Relaxed structures: CdSnO3

In CdSnO3, a fraction x of the Sn atoms was replaced by Hf. Every composition used one cell of 10 atoms with 2 of these sites, and the atoms and the lattice relaxed.

CdSnO3 (R3c), relaxed in optB88-vdW (VASP):
{"group": "R3c", "cell": {"a": 5.599, "c": 14.159}, "sites": [["Cd", "6a", 0, 0, 0.0018], ["O", "18b", 0.0147, 0.3972, 0.0324], ["Sn", "6a", 0, 0, 0.2722]]}

CdSnO3 (R3c), relaxed in BEEF-vdW (VASP):
{"group": "R3c", "cell": {"a": 5.636, "c": 14.299}, "sites": [["Cd", "6a", 0, 0, 0.4988], ["O", "18b", 0.0649, 0.3475, 0.3008], ["Sn", "6a", 0, 0, 0.2275]]}

CdSnO3 (R3c), relaxed in LDA (SIESTA):
{"group": "R3c", "cell": {"a": 5.527, "c": 13.934}, "sites": [["Cd", "6a", 0, 0, 0.0023], ["O", "18b", 0.0619, 0.3551, 0.2988], ["Sn", "6a", 0, 0, 0.2301]]}

Cd2HfSnO6 (R3), relaxed in HSE06 (our DFT code) (doubtful: two programs disagree under PBEsol):
{"group": "R3", "cell": {"a": 5.523, "c": 14.251}, "sites": [["Cd", "3a", 0, 0, 0.0011], ["Cd", "3a", 0, 0, 0.4972], ["Hf", "3a", 0, 0, 0.227], ["O", "9b", 0.0638, 0.7211, 0.8005], ["O", "9b", 0.0655, 0.3464, 0.3018], ["Sn", "3a", 0, 0, 0.7256]]}

Cd2HfSnO6 (R3), relaxed in optB88-vdW (VASP):
{"group": "R3", "cell": {"a": 5.582, "c": 14.27}, "sites": [["Cd", "3a", 0, 0, 0.0016], ["Cd", "3a", 0, 0, 0.5058], ["Hf", "3a", 0, 0, 0.7729], ["O", "9b", 0.01, 0.3984, 0.0312], ["O", "9b", 0.0105, 0.6117, 0.5315], ["Sn", "3a", 0, 0, 0.2741]]}

Cd2HfSnO6 (R3), relaxed in BEEF-vdW (VASP):
{"group": "R3", "cell": {"a": 5.616, "c": 14.386}, "sites": [["Cd", "3a", 0, 0, 0.4943], ["Cd", "3a", 0, 0, 0.9989], ["Hf", "3a", 0, 0, 0.2272], ["O", "9b", 0.0665, 0.3425, 0.302], ["O", "9b", 0.067, 0.7233, 0.8018], ["Sn", "3a", 0, 0, 0.7258]]}

Cd2HfSnO6 (R3), relaxed in LDA (SIESTA):
{"group": "R3", "cell": {"a": 5.497, "c": 14.04}, "sites": [["Cd", "3a", 0, 0, 0.5013], ["Cd", "3a", 0, 0, 0.9978], ["Hf", "3a", 0, 0, 0.7717], ["O", "9b", 0.0136, 0.3962, 0.0331], ["O", "9b", 0.0164, 0.6186, 0.5331], ["Sn", "3a", 0, 0, 0.2729]]}

CdHfO3 (R3c), relaxed in HSE06 (our DFT code) (doubtful: two programs disagree under PBEsol):
{"group": "R3c", "cell": {"a": 5.539, "c": 14.431}, "sites": [["Cd", "6a", 0, 0, 0.0012], ["Hf", "6a", 0, 0, 0.2268], ["O", "18b", 0.0633, 0.345, 0.3003]]}

CdHfO3 (R3c), relaxed in r2SCAN (our DFT code) (doubtful: two programs disagree under PBEsol):
{"group": "R3c", "cell": {"a": 5.545, "c": 14.384}, "sites": [["Cd", "6a", 0, 0, 0.0009], ["Hf", "6a", 0, 0, 0.2272], ["O", "18b", 0.064, 0.3452, 0.3002]]}

CdHfO3 (R3c), relaxed in optB88-vdW (VASP):
{"group": "R3c", "cell": {"a": 5.576, "c": 14.399}, "sites": [["Cd", "6a", 0, 0, 0.0023], ["Hf", "6a", 0, 0, 0.2733], ["O", "18b", 0.0099, 0.3991, 0.0319]]}

CdHfO3 (R3c), relaxed in LDA (SIESTA):
{"group": "R3c", "cell": {"a": 5.48, "c": 14.166}, "sites": [["Cd", "6a", 0, 0, 0.4988], ["Hf", "6a", 0, 0, 0.2723], ["O", "18b", 0.0137, 0.3982, 0.0334]]}
